Crystal record: YCu2Ag2Zn2 (Imm2)

This crystal was built from YCu4Zn2 (I4/mmm) by replacing 50% of the Cu by Ag in an ordered pattern.

How was it computed?
The geometry is from r2SCAN (our DFT code, 500 eV cutoff) under symmetry constraints. Values from the hybrid HSE06 (our DFT code) and PBEsol (our DFT code) follow a separate relaxation.

Computing times, on virtual CPUs of a shared AMD EPYC server
Method | k-points | One run
r2SCAN (our DFT code) | 10×10×10 | 3.7 min on 1 CPU
PBEsol (our DFT code) | 10×10×10 | 2 min on 1 CPU
r2SCAN+rVV10 (our DFT code) | 10×10×10 | 1.9 min on 1 CPU
HSE06 (our DFT code) | 8×8×8 | 2.7 min on 8 CPUs
One run is the wall time to compute the 7-atom cell from scratch, at fixed geometry with those k-points, plus any analysis of its bands, orbitals and charges, which differs between methods.

HSE06 tends to make a metal's bands too wide and its moments too large, so a GGA is often nearer to measurement. The density of states is a broadened average over interpolated bands, and can be 20% or more from the value at the Fermi level itself.

Where are the atoms?
The crystal is orthorhombic (Imm2). Its primitive cell in POSCAR format:
YCu2Ag2Zn2
1.0
-3.3665 3.3259 2.5444
3.3665 -3.3259 2.5444
3.3665 3.3259 -2.5444
Ag Cu Zn Y
2 2 2 1
Direct
0.3078 0.2971 0.6049
0.3078 0.7029 0.0107
0.6974 0.6813 0.3786
0.6974 0.3187 0.0161
0.7526 0.2506 0.5021
0.2515 0.7494 0.5021
0.9855 0 0.9855

What is known of its stability?
At 0 K, r2SCAN finds no imaginary vibration at the zone centre. Its r2SCAN energy of mixing from YCu4Zn2 and YAg4Zn2 in the I4/mmm structure is +31 meV/atom.

What does the calculation predict?
Property | Method and value
Formation energy (eV/atom) | r2SCAN gives −0.180, HSE06 gives −0.193, PBEsol gives −0.195
Volume per atom (Å³) | r2SCAN gives 16.28, HSE06 gives 16.83, PBEsol gives 15.90
Bulk modulus (GPa) | PBEsol gives 109
Density of states within 0.4 eV of E_F (states/eV per atom) | r2SCAN gives 0.41, HSE06 gives 0.37, PBEsol gives 0.42
Shear modulus (GPa) | PBEsol gives 32
Debye temperature from elasticity (K) | PBEsol gives 259

It has no band gap in r2SCAN. It has none in HSE06 either. GAM in the program VASP disagrees on the formation energy, giving −0.056 eV/atom.